Relaxed structures: UFe4Al8

In UFe4Al8, one Al atom in 16 (12-fold site) was replaced by Ge, Cd or In. All runs used one cell of 26 atoms, in which the atoms and the lattice relaxed.

Ge substituting for Al (12-fold site) in UFe4Al8 (C2/m), 1 in 16, spin-polarized, relaxed in PBEsol:
26
Lattice="-4.2925 4.308 -2.4672 -4.2925 -4.308 -2.4672 -4.2926 4.308 7.4019" pbc="T T T"
Al -4.293 -1.374 -2.467
Al -6.721 0 -2.468
Al -4.304 1.35 -2.452
Al -8.585 1.877 -2.467
Fe -6.436 2.155 -1.235
Fe -2.151 2.15 -1.235
Al -5.652 -0.003 -0.008
Al -2.933 -0.003 0.008
Al -4.293 2.431 0
Al -8.585 2.934 0
Al -6.157 4.308 0.001
Fe -6.434 2.15 1.235
Fe -2.149 2.155 1.236
Al -6.676 0.017 2.469
Al -4.281 1.35 2.452
Al -8.585 1.888 2.467
Al -9.94 4.292 2.475
Al -7.23 4.292 2.46
U -4.295 4.3 2.478
Fe -6.417 2.149 3.708
Fe -2.166 2.153 3.708
Fe -10.712 6.461 3.694
Fe -6.46 6.457 3.694
Ge -4.293 2.505 4.935
Al -6.201 4.325 4.933
U -4.291 4.3 7.391

Cd substituting for Al (12-fold site) in UFe4Al8 (C2/m), 1 in 16, spin-polarized, relaxed in PBEsol:
26
Lattice="-4.3505 4.3072 -2.4802 -4.3505 -4.3072 -2.4802 -4.355 4.3072 7.4485" pbc="T T T"
U -4.341 -4.245 -2.451
Al -4.383 -1.326 -2.488
Al -6.812 -0.005 -2.473
Al -8.702 1.901 -2.478
Al -4.363 1.391 -2.447
Fe -6.517 -2.16 -1.243
Fe -2.28 -2.182 -1.239
Fe -10.774 2.126 -1.237
Fe -6.537 2.147 -1.233
Fe -2.169 2.138 -1.234
Al -5.74 0.001 -0.005
Al -2.964 0.001 0.009
U -8.713 0.062 -0.026
Al -4.352 2.438 0.002
Al -8.671 2.981 0.012
Al -6.242 4.302 -0.004
Fe -10.775 2.115 1.244
Fe -6.535 2.138 1.238
Al -6.76 -0.013 2.479
Al -4.34 1.391 2.451
Al -8.704 1.866 2.486
Al -10.101 4.278 2.497
Al -7.307 4.278 2.475
Fe -6.634 2.115 3.728
Cd -4.354 2.427 4.966
Al -6.299 4.294 4.973

Cd substituting for Al (12-fold site) in UFe4Al8 (C2/m), 1 in 16, spin-polarized, relaxed in r2SCAN (doubtful):
26
Lattice="-4.4298 4.3865 -2.4962 -4.4298 -4.3865 -2.4962 -4.4322 4.3865 7.4927" pbc="T T T"
U -4.435 -4.359 -2.477
Al -4.465 -1.362 -2.498
Al -6.896 0.002 -2.494
Al -8.86 1.96 -2.495
Al -4.437 1.379 -2.45
Fe -10.991 2.186 -1.268
Fe -2.299 -2.201 -1.226
Fe -6.637 2.2 -1.247
Fe -2.215 2.183 -1.242
U -8.856 0.027 -0.017
Al -5.832 0.011 -0.012
Al -3.029 0.011 0.014
Al -4.43 2.454 0.001
Al -8.826 3.024 0.004
Al -6.395 4.388 0
Fe -6.646 2.183 1.244
Fe -2.224 2.2 1.249
Fe -10.979 2.164 1.26
Al -6.835 -0.009 2.498
Al -4.424 1.379 2.452
Al -8.861 1.952 2.499
Al -10.283 4.362 2.514
Al -7.44 4.362 2.485
Fe -6.744 2.164 3.738
Cd -4.432 2.442 4.995
Al -6.458 4.378 4.997

In substituting for Al (12-fold site) in UFe4Al8 (C2/m), 1 in 16, spin-polarized, relaxed in PBEsol:
26
Lattice="-4.3471 4.3163 -2.4833 -4.3471 -4.3163 -2.4833 -4.3516 4.3163 7.4578" pbc="T T T"
U -4.342 -4.259 -2.454
Al -4.377 -1.338 -2.496
Al -6.808 -0.001 -2.477
Al -8.695 1.905 -2.481
Al -4.367 1.384 -2.418
Fe -6.511 -2.162 -1.246
Fe -2.262 -2.183 -1.239
Fe -10.782 2.134 -1.24
Fe -2.17 2.145 -1.232
Fe -6.533 2.154 -1.233
Al -5.733 0.002 -0.01
Al -2.963 0.002 0.014
U -8.701 0.058 -0.025
Al -4.348 2.457 0.002
Al -8.666 2.978 0.017
Al -6.236 4.315 -0.002
Fe -10.785 2.124 1.244
Fe -6.526 2.145 1.236
Al -4.329 1.384 2.422
Al -6.726 0.007 2.483
Al -8.697 1.849 2.489
Al -10.097 4.264 2.504
Al -7.298 4.264 2.475
Fe -6.61 2.124 3.734
In -4.35 2.455 4.972
Al -6.322 4.323 4.979
